Computed properties of GaBO2S (Ima2)

This crystal was derived from GaBO2Te (Cc; itself made from Ga2S2Te by substitution) by replacing Te by S.

VASP relaxed the cell in PBEsol, with PBE PAW potentials (B, O, S, Ga_d), a 520 eV cutoff, Gaussian smearing of 0.02 eV. That geometry also served for the hybrid HSE06@PBE (GPAW) and rSCAN (VASP).

Computing times, on virtual CPUs of a shared server
Method | k-points | One run
PBEsol (VASP) | 6×6×7 | not given
rSCAN (VASP) | 6×6×7 | not given
HSE06@PBE (GPAW) | 3×3×4 | 4.9 min on 2 CPUs
One run is the wall time to compute the 10-atom cell from scratch, at fixed geometry with those k-points, plus any analysis of its bands, orbitals and charges, which differs between methods.

An atom moved by 1.4 Å as the cell relaxed, so its bonds may not be those that it was built with. The formation energy's elemental references include the S8 molecule. In PBEsol, the valence edge lies off the points of symmetry and was only roughly located, which at times puts the hole mass 10% or more off.

Orthorhombic, Ima2 (No. 46), with a = 4.783 Å, b = 9.015 Å, c = 6.191 Å
B 4b (1/4, 0.054, 0.381)
O 4a (0, 0, 0.309), 4b (1/4, 0.189, 0.497)
Ga 4b (1/4, 0.363, 0.311)
S 4b (1/4, 0.613, 0.319)

Ga has 2 O at 1.95 to 2.00 and 3 S at 2.25 to 2.40 Å; B has 3 O at 1.37 to 1.41 Å.

Property | Method and value
Band gap (eV) | PBEsol gives 1.57, HSE06@PBE gives 2.70, rSCAN gives 2.06
Formation energy (eV/atom) | PBEsol gives −1.572
Volume per atom (Å³) | PBEsol gives 13.35
Harmonic-mean electron mass (m_e) | PBEsol gives 0.360
Harmonic-mean hole mass (m_e) | PBEsol gives 3.14

In PBEsol the gap is indirect; the valence edge is mainly S p. The machine-learned potential MACE-MPA-0 has no result, as its cell changes shape by over a third as it relaxes.